Crystal record: SrCa2MgSn2 (Pmn21)

SrCa2MgSn2 was derived from SrCa2MgPb2 (Pmn21; itself made from SrCaPb by substitution) by replacing Pb by Sn.

PBE: plane-wave DFT (GPAW), gave the structure
PBE0: hybrid DFT (VASP), at the PBE geometry

Computing times, on virtual CPUs of a shared server
Method | k-points | One run
PBE (GPAW) | 5×3×3 | 8.9 min on 4 CPUs
r2SCAN (VASP) | 5×3×3 | not given
PBE0 (VASP) | 3×2×2 | not given
One run is the wall time to compute the 12-atom cell from scratch, at fixed geometry with those k-points, plus any analysis of its bands, orbitals and charges, which differs between methods.

The PBE0 k-mesh misses a band edge, which was reached by a step of 0.35 eV along the PBE bands.

Band gap (eV): PBE gives 0.00, PBE0 gives 0.76
Formation energy (eV/atom): PBE gives −0.504
Volume per atom (Å³): PBE gives 33.56

It has no band gap in PBE. The machine-learned potential PET-OMAD-S+D3(BJ) has no result, as it relaxes the parent to another structure.

The crystal is orthorhombic (Pmn21). Its primitive cell in POSCAR format:
SrCa2MgSn2
1.0
5.0244 0 0
0 8.1173 0
0 0 9.875
Mg Ca Sr Sn
2 4 2 4
Direct
0.5 0.8105 0.1113
0 0.1895 0.6113
0 0.8471 0.4107
0.5 0.5389 0.6113
0 0.4611 0.1113
0.5 0.1529 0.9107
0 0.7817 0.8188
0.5 0.2183 0.3188
0 0.024 0.1121
0.5 0.5315 0.9358
0 0.4685 0.4358
0.5 0.976 0.6121